Relaxed structures: Ca2Pd3

Films of Ca2Pd3 with (100) faces were cut to different thicknesses. Each has the bulk's composition, and bare surfaces. The in-plane lattice was held at the bulk's, and all atoms relaxed.

The (100) surface of Ca2Pd3 (P4/mbm), 3.5 Å film, relaxed in r2SCAN:
5
Lattice="7.0792 0 0 0 4.1196 0 0 0 15.4638" pbc="T T F"
Ca 5.206 0 6.843
Pd 2.556 2.06 6.897
Pd 0 2.06 7.732
Ca 1.873 0 8.621
Pd 4.523 2.06 8.567

The (100) surface of Ca2Pd3 (P4/mbm), 3.5 Å film, relaxed in PBEsol:
5
Lattice="6.9767 0 0 0 4.1351 0 0 0 15.4638" pbc="T T F"
Ca 5.13 0 6.857
Pd 2.518 2.068 6.898
Pd 0 2.068 7.732
Ca 1.847 0 8.607
Pd 4.458 2.068 8.566

The (100) surface of Ca2Pd3 (P4/mbm), 7.0 Å film, relaxed in r2SCAN:
10
Lattice="7.0792 0 0 0 4.1196 0 0 0 18.9522" pbc="T T F"
Ca 5.436 0 6.643
Pd 2.306 2.06 6.746
Pd 7.015 2.06 8.021
Pd 4.375 2.06 8.352
Ca 2.105 0 8.693
Ca 5.645 0 10.259
Pd 0.836 2.06 10.601
Pd 3.476 2.06 10.932
Pd 5.845 2.06 12.206
Ca 1.896 0 12.309

The (100) surface of Ca2Pd3 (P4/mbm), 7.0 Å film, relaxed in PBEsol:
10
Lattice="6.9767 0 0 0 4.1351 0 0 0 18.9522" pbc="T T F"
Ca 5.254 0 6.676
Pd 2.355 2.068 6.779
Pd 6.92 2.068 7.962
Pd 4.334 2.068 8.456
Ca 2.068 0 8.694
Ca 5.556 0 10.258
Pd 0.845 2.068 10.496
Pd 3.432 2.068 10.99
Pd 5.843 2.068 12.173
Ca 1.766 0 12.276

The (100) surface of Ca2Pd3 (P4/mbm), 14.0 Å film, relaxed in r2SCAN:
20
Lattice="7.0792 0 0 0 4.1196 0 0 0 25.9289" pbc="T T F"
Pd 3.004 2.06 6.24
Ca 4.996 0 6.61
Ca 1.692 0 8.038
Pd 6.491 2.06 8.217
Pd 3.805 2.06 8.735
Ca 5.482 0 10.125
Pd 1.409 2.06 10.078
Pd 3.819 2.06 11.44
Pd 6.523 2.06 11.937
Ca 1.714 0 12.147
Ca 5.253 0 13.782
Pd 2.983 2.06 13.992
Pd 0.279 2.06 14.489
Ca 1.943 0 15.804
Pd 4.949 2.06 15.851
Pd 0.265 2.06 17.194
Pd 2.951 2.06 17.712
Ca 5.232 0 17.891
Ca 1.456 0 19.319
Pd 6.543 2.06 19.689

The (100) surface of Ca2Pd3 (P4/mbm), 14.0 Å film, relaxed in PBEsol:
20
Lattice="6.9767 0 0 0 4.1351 0 0 0 25.9289" pbc="T T F"
Pd 2.942 2.068 6.331
Ca 4.918 0 6.677
Ca 1.67 0 8.103
Pd 6.402 2.068 8.25
Pd 3.76 2.068 8.791
Ca 5.417 0 10.149
Pd 1.385 2.068 10.113
Pd 3.766 2.068 11.462
Pd 6.424 2.068 11.947
Ca 1.688 0 12.162
Ca 5.176 0 13.767
Pd 2.936 2.068 13.982
Pd 0.278 2.068 14.467
Ca 1.929 0 15.779
Pd 4.873 2.068 15.816
Pd 0.272 2.068 17.138
Pd 2.913 2.068 17.679
Ca 5.158 0 17.826
Ca 1.429 0 19.252
Pd 6.431 2.068 19.598
